Relaxed structures: Cd5ZnS2Te4

One point defect at a time was put into Cd5ZnS2Te4: Te vacancy (site 3 of 4); Cd interstitial. The perfect cell has 48 atoms. Its lattice was held, and the atoms relaxed.

Cd5ZnS2Te4 (P3m1), relaxed in r2SCAN:
{"group": "P3m1", "cell": {"a": 4.42, "c": 21.733}, "sites": [["Cd", "1a", 0, 0, 0.5116], ["Cd", "1b", "1/3", "2/3", 0.3308], ["Cd", "1b", "1/3", "2/3", 0.8417], ["Cd", "1c", "2/3", "1/3", 0.149], ["Cd", "1c", "2/3", "1/3", 0.6599], ["S", "1a", 0, 0, 0.1175], ["S", "1a", 0, 0, 0.6283], ["Te", "1b", "1/3", "2/3", 0.4601], ["Te", "1b", "1/3", "2/3", 0.9714], ["Te", "1c", "2/3", "1/3", 0.2793], ["Te", "1c", "2/3", "1/3", 0.7902], ["Zn", "1a", 0, 0, 0.0103]]}

A neutral Te vacancy (site 3 of 4) in Cd5ZnS2Te4 (P3m1), 48-atom cell, relaxed in r2SCAN:
{"group": "P3m1", "cell": {"a": 8.84, "c": 21.733}, "sites": [["Cd", "1a", 0, 0, 0.4866], ["Cd", "1b", "1/3", "2/3", 0.3575], ["Cd", "1b", "1/3", "2/3", 0.852], ["Cd", "1c", "2/3", "1/3", 0.1634], ["Cd", "1c", "2/3", "1/3", 0.671], ["Cd", "3d", 0.167, 0.3339, 0.6684], ["Cd", "3d", 0.2085, 0.417, 0.1633], ["Cd", "3d", 0.3268, 0.1634, 0.3313], ["Cd", "3d", 0.3312, 0.1656, 0.8529], ["Cd", "3d", 0.5013, 0.0027, 0.4862], ["S", "1a", 0, 0, 0.3699], ["S", "1a", 0, 0, 0.8883], ["S", "3d", 0.0001, 0.5, 0.883], ["S", "3d", 0.0009, 0.5004, 0.3679], ["Te", "1b", "1/3", "2/3", 0.7204], ["Te", "1c", "2/3", "1/3", 0.0305], ["Te", "1c", "2/3", "1/3", 0.5395], ["Te", "3d", 0.1671, 0.3342, 0.5379], ["Te", "3d", 0.1695, 0.3389, 0.0325], ["Te", "3d", 0.3186, 0.1593, 0.2027], ["Te", "3d", 0.3314, 0.1657, 0.7211], ["Zn", "1a", 0, 0, 0.9975], ["Zn", "3d", 0.5001, 0.0003, 0.9907]]}

A neutral Te vacancy (site 3 of 4) in Cd5ZnS2Te4 (P3m1), 48-atom cell, relaxed in PBEsol:
{"group": "P3m1", "cell": {"a": 8.753, "c": 21.531}, "sites": [["Cd", "1a", 0, 0, 0.3574], ["Cd", "1a", 0, 0, 0.8518], ["Cd", "1b", "1/3", "2/3", 0.1641], ["Cd", "1b", "1/3", "2/3", 0.6707], ["Cd", "1c", "2/3", "1/3", 0.4864], ["Cd", "3d", 0.1679, 0.3358, 0.4858], ["Cd", "3d", 0.2484, 0.1242, 0.1636], ["Cd", "3d", 0.3328, 0.1664, 0.6681], ["Cd", "3d", 0.5012, 0.0024, 0.8527], ["Cd", "3d", 0.5032, 0.0065, 0.3312], ["S", "1c", "2/3", "1/3", 0.3697], ["S", "1c", "2/3", "1/3", 0.8886], ["S", "3d", 0.1666, 0.3331, 0.3676], ["S", "3d", 0.1666, 0.3333, 0.8828], ["Te", "1a", 0, 0, 0.7203], ["Te", "1b", "1/3", "2/3", 0.0313], ["Te", "1b", "1/3", "2/3", 0.5395], ["Te", "3d", 0.3272, 0.1636, 0.0331], ["Te", "3d", 0.3324, 0.1662, 0.5379], ["Te", "3d", 0.501, 0.002, 0.721], ["Te", "3d", 0.5082, 0.0164, 0.2023], ["Zn", "1c", "2/3", "1/3", 0.9984], ["Zn", "3d", 0.167, 0.334, 0.991]]}

A neutral Cd interstitial in Cd5ZnS2Te4 (P3m1), 48-atom cell, relaxed in r2SCAN:
{"group": "P3m1", "cell": {"a": 8.84, "c": 21.733}, "sites": [["Cd", "1a", 0, 0, 0.1496], ["Cd", "1a", 0, 0, 0.2875], ["Cd", "1a", 0, 0, 0.6691], ["Cd", "1b", "1/3", "2/3", 0.4909], ["Cd", "1c", "2/3", "1/3", 0.3482], ["Cd", "1c", "2/3", "1/3", 0.8494], ["Cd", "3d", 0.0017, 0.5009, 0.671], ["Cd", "3d", 0.1669, 0.3338, 0.8507], ["Cd", "3d", 0.1691, 0.3382, 0.3442], ["Cd", "3d", 0.3361, 0.1681, 0.4919], ["Cd", "3d", 0.5054, 0.0109, 0.1549], ["S", "1b", "1/3", "2/3", 0.373], ["S", "1b", "1/3", "2/3", 0.8817], ["S", "3d", 0.3339, 0.167, 0.8802], ["S", "3d", 0.343, 0.1715, 0.3758], ["Te", "1a", 0, 0, 0.0228], ["Te", "1a", 0, 0, 0.5405], ["Te", "1c", "2/3", "1/3", 0.2137], ["Te", "1c", "2/3", "1/3", 0.7199], ["Te", "3d", 0.0017, 0.5008, 0.5423], ["Te", "3d", 0.166, 0.332, 0.7211], ["Te", "3d", 0.1699, 0.3397, 0.206], ["Te", "3d", 0.5006, 0.0012, 0.0261], ["Zn", "1b", "1/3", "2/3", 0.9884], ["Zn", "3d", 0.3365, 0.1683, 0.9865]]}

A neutral Cd interstitial in Cd5ZnS2Te4 (P3m1), 48-atom cell, relaxed in PBEsol:
{"group": "P3m1", "cell": {"a": 8.753, "c": 21.531}, "sites": [["Cd", "1a", 0, 0, 0.1504], ["Cd", "1a", 0, 0, 0.2875], ["Cd", "1a", 0, 0, 0.6693], ["Cd", "1b", "1/3", "2/3", 0.4913], ["Cd", "1c", "2/3", "1/3", 0.3495], ["Cd", "1c", "2/3", "1/3", 0.8495], ["Cd", "3d", 0.0015, 0.5008, 0.6706], ["Cd", "3d", 0.1669, 0.3339, 0.8506], ["Cd", "3d", 0.1698, 0.3396, 0.3437], ["Cd", "3d", 0.3352, 0.1676, 0.4913], ["Cd", "3d", 0.5061, 0.0122, 0.1551], ["S", "1b", "1/3", "2/3", 0.3733], ["S", "1b", "1/3", "2/3", 0.8816], ["S", "3d", 0.3337, 0.1669, 0.88], ["S", "3d", 0.3411, 0.1705, 0.3751], ["Te", "1a", 0, 0, 0.0234], ["Te", "1a", 0, 0, 0.5408], ["Te", "1c", "2/3", "1/3", 0.2148], ["Te", "1c", "2/3", "1/3", 0.7199], ["Te", "3d", 0.0008, 0.5004, 0.542], ["Te", "3d", 0.1661, 0.3323, 0.721], ["Te", "3d", 0.1703, 0.3406, 0.2063], ["Te", "3d", 0.5006, 0.0013, 0.0264], ["Zn", "1b", "1/3", "2/3", 0.9889], ["Zn", "3d", 0.3363, 0.1681, 0.9869]]}
